Computed properties of TiSiO4 (Cc)

TiSiO4 was built from GeSiO4 (Cm; itself made from SiO2 by substitution) by rearranging the Si and Ge atoms into a pattern of space group Cc, then replacing Ge by Ti.

Method
The geometry is from PBE (VASP, 520 eV cutoff) under symmetry constraints. Single-point runs followed with the hybrid HSE06 (VASP). Values from local-orbital PBE+U (SIESTA; U = 3 eV on Ti 3d) follow a separate relaxation.

Computing times, on virtual CPUs of a shared server
Method | k-points | One run
PBE (VASP) | 3×3×2 | not given
PBE+U (SIESTA) | 3×3×2 | 92 s on 4 CPUs
HSE06 (VASP) | 2×2×1 | not given
One run is the wall time to compute the 24-atom cell from scratch, at fixed geometry with those k-points, plus any analysis of its bands, orbitals and charges, which differs between methods.

Properties
Band gap (eV): PBE gives 3.84, HSE06 gives 5.55, PBE+U gives 4.05
Formation energy (eV/atom): PBE gives −2.901
Volume per atom (Å³): PBE gives 21.25, PBE+U gives 19.57
Harmonic-mean electron mass (m_e): PBE gives 3.247

In PBE the gap is nearly direct; the valence edge is mainly O p; the conduction edge is mainly Ti d. mBJ in the program VASP has no result, as it failed a test of convergence. The machine-learned potential MACE-MPA-0+D3(BJ) has no result, as it relaxes the crystal to another structure.

Structure
data_TiSiO4
_symmetry_space_group_name_H-M 'Cc'
_symmetry_Int_Tables_number 9
_cell_length_a 10.764
_cell_length_b 10.284
_cell_length_c 10.443
_cell_angle_alpha 90
_cell_angle_beta 118.06
_cell_angle_gamma 90
loop_
_atom_site_label
_atom_site_fract_x
_atom_site_fract_y
_atom_site_fract_z
O1 0.4874 0.0184 0.216
O2 0.0081 0.0804 0.7288
O3 0.2424 0.0415 0.7081
O4 0.295 0.4573 0.3313
O5 0.1984 0.4444 0.0247
O6 0.2497 0.0444 0.9695
O7 0.2049 0.7361 0.3137
O8 0.3081 0.2051 0.1941
Si1 0.3204 0.0559 0.146
Ti1 0.3311 0.3802 0.197
Si2 0.178 0.1063 0.8061
Ti2 0.1673 0.5678 0.3393